Relaxed structures: BaSrAg2Zn2

One point defect at a time was put into BaSrAg2Zn2: Zn vacancy; Sr vacancy; Ag vacancy. The perfect cell has 24 atoms. Its lattice was held, and the atoms relaxed.

BaSrAg2Zn2 (P-3m1), relaxed in PBEsol:
{"group": "P-3m1", "cell": {"a": 4.613, "c": 8.502}, "sites": [["Ag", "2d", "1/3", "2/3", 0.732], ["Ba", "1a", 0, 0, 0], ["Sr", "1b", 0, 0, 0.5], ["Zn", "2d", "1/3", "2/3", 0.2668]]}

BaSrAg2Zn2 (P-3m1), relaxed in r2SCAN+SOC:
{"group": "P-3m1", "cell": {"a": 4.63, "c": 8.876}, "sites": [["Ag", "2d", "1/3", "2/3", 0.2674], ["Ba", "1a", 0, 0, 0], ["Sr", "1b", 0, 0, 0.5], ["Zn", "2d", "1/3", "2/3", 0.7338]]}

A neutral Zn vacancy in BaSrAg2Zn2 (P-3m1), 24-atom cell, relaxed in r2SCAN:
{"group": "P3m1", "cell": {"a": 9.273, "c": 8.851}, "sites": [["Ag", "1b", "1/3", "2/3", 0.2728], ["Ag", "1c", "2/3", "1/3", 0.7379], ["Ag", "3d", 0.1675, 0.3349, 0.73], ["Ag", "3d", 0.3216, 0.1608, 0.2652], ["Ba", "1a", 0, 0, 0.9978], ["Ba", "3d", 0.0001, 0.5001, 0.9989], ["Sr", "1a", 0, 0, 0.5029], ["Sr", "3d", 0.504, 0.0079, 0.4995], ["Zn", "1b", "1/3", "2/3", 0.7279], ["Zn", "3d", 0.1703, 0.3407, 0.2686], ["Zn", "3d", 0.3314, 0.1657, 0.7359]]}

A neutral Zn vacancy in BaSrAg2Zn2 (P-3m1), 24-atom cell, relaxed in PBEsol:
{"group": "P3m1", "cell": {"a": 9.225, "c": 8.502}, "sites": [["Ag", "1b", "1/3", "2/3", 0.2847], ["Ag", "1c", "2/3", "1/3", 0.7441], ["Ag", "3d", 0.1677, 0.3354, 0.7255], ["Ag", "3d", 0.3223, 0.1612, 0.2629], ["Ba", "1a", 0, 0, 0.9989], ["Ba", "3d", 0.0041, 0.5021, 0.9993], ["Sr", "1a", 0, 0, 0.5018], ["Sr", "3d", 0.507, 0.0141, 0.4983], ["Zn", "1b", "1/3", "2/3", 0.7135], ["Zn", "3d", 0.1702, 0.3405, 0.2728], ["Zn", "3d", 0.3307, 0.1653, 0.738]]}

A neutral Zn vacancy in BaSrAg2Zn2 (P-3m1), 24-atom cell, relaxed in r2SCAN+SOC:
{"group": "P3m1", "cell": {"a": 9.26, "c": 8.876}, "sites": [["Ag", "1a", 0, 0, 0.2624], ["Ag", "1c", "2/3", "1/3", 0.7282], ["Ag", "3d", 0.1725, 0.3451, 0.7349], ["Ag", "3d", 0.5008, 0.0016, 0.2692], ["Ba", "1b", "1/3", "2/3", 0.0021], ["Ba", "3d", 0.3332, 0.1666, 0.0011], ["Sr", "1b", "1/3", "2/3", 0.4971], ["Sr", "3d", 0.3258, 0.1629, 0.5006], ["Zn", "1c", "2/3", "1/3", 0.2718], ["Zn", "3d", 0.1676, 0.3353, 0.2639], ["Zn", "3d", 0.5036, 0.0073, 0.732]]}

A neutral Sr vacancy in BaSrAg2Zn2 (P-3m1), 24-atom cell, relaxed in r2SCAN:
{"group": "P-3m1", "cell": {"a": 9.273, "c": 8.851}, "sites": [["Ag", "2d", "1/3", "2/3", 0.2749], ["Ag", "6i", 0.1664, 0.3329, 0.7336], ["Ba", "1a", 0, 0, 0], ["Ba", "3e", 0, 0.5, 0], ["Sr", "3f", 0, 0.5, 0.5], ["Zn", "2d", "1/3", "2/3", 0.7283], ["Zn", "6i", 0.1641, 0.3281, 0.269]]}

A neutral Sr vacancy in BaSrAg2Zn2 (P-3m1), 24-atom cell, relaxed in PBEsol:
{"group": "P-3m1", "cell": {"a": 9.225, "c": 8.502}, "sites": [["Ag", "2d", "1/3", "2/3", 0.2751], ["Ag", "6i", 0.1662, 0.3325, 0.7287], ["Ba", "1a", 0, 0, 0], ["Ba", "3e", 0, 0.5, 0], ["Sr", "3f", 0, 0.5, 0.5], ["Zn", "2d", "1/3", "2/3", 0.729], ["Zn", "6i", 0.1629, 0.3259, 0.2756]]}

A neutral Sr vacancy in BaSrAg2Zn2 (P-3m1), 24-atom cell, relaxed in r2SCAN+SOC:
{"group": "P-3m1", "cell": {"a": 9.26, "c": 8.876}, "sites": [["Ag", "2d", "1/3", "2/3", 0.7258], ["Ag", "6i", 0.1665, 0.3329, 0.266], ["Ba", "1a", 0, 0, 0], ["Ba", "3e", 0, 0.5, 0], ["Sr", "3f", 0, 0.5, 0.5], ["Zn", "2d", "1/3", "2/3", 0.2704], ["Zn", "6i", 0.164, 0.3281, 0.7313]]}

A neutral Ag vacancy in BaSrAg2Zn2 (P-3m1), 24-atom cell, relaxed in r2SCAN:
{"group": "P3m1", "cell": {"a": 9.273, "c": 8.851}, "sites": [["Ag", "1a", 0, 0, 0.2716], ["Ag", "3d", 0.0003, 0.5001, 0.2661], ["Ag", "3d", 0.3293, 0.1646, 0.7308], ["Ba", "1c", "2/3", "1/3", 0.0057], ["Ba", "3d", 0.1663, 0.3325, 0.0012], ["Sr", "1c", "2/3", "1/3", 0.4938], ["Sr", "3d", 0.17, 0.34, 0.5002], ["Zn", "1a", 0, 0, 0.7288], ["Zn", "1b", "1/3", "2/3", 0.2599], ["Zn", "3d", 0.3312, 0.1656, 0.2685], ["Zn", "3d", 0.5046, 0.0092, 0.7358]]}

A neutral Ag vacancy in BaSrAg2Zn2 (P-3m1), 24-atom cell, relaxed in PBEsol:
{"group": "P3m1", "cell": {"a": 9.225, "c": 8.502}, "sites": [["Ag", "1a", 0, 0, 0.2821], ["Ag", "3d", 0.329, 0.1645, 0.7277], ["Ag", "3d", 0.5001, 0.0002, 0.2642], ["Ba", "1c", "2/3", "1/3", 0.0058], ["Ba", "3d", 0.164, 0.328, 0.0009], ["Sr", "1c", "2/3", "1/3", 0.496], ["Sr", "3d", 0.1725, 0.3449, 0.5005], ["Zn", "1a", 0, 0, 0.7175], ["Zn", "1b", "1/3", "2/3", 0.2529], ["Zn", "3d", 0.3306, 0.1653, 0.273], ["Zn", "3d", 0.5045, 0.009, 0.7382]]}

A neutral Ag vacancy in BaSrAg2Zn2 (P-3m1), 24-atom cell, relaxed in r2SCAN+SOC:
{"group": "P3m1", "cell": {"a": 9.26, "c": 8.876}, "sites": [["Ag", "1c", "2/3", "1/3", 0.7288], ["Ag", "3d", 0.1665, 0.333, 0.7342], ["Ag", "3d", 0.5021, 0.0042, 0.2687], ["Ba", "1b", "1/3", "2/3", 0.9945], ["Ba", "3d", 0.3339, 0.167, 0.9987], ["Sr", "1b", "1/3", "2/3", 0.5065], ["Sr", "3d", 0.327, 0.1635, 0.4998], ["Zn", "1a", 0, 0, 0.7393], ["Zn", "1c", "2/3", "1/3", 0.2709], ["Zn", "3d", 0.1713, 0.3425, 0.2641], ["Zn", "3d", 0.5011, 0.0022, 0.7319]]}
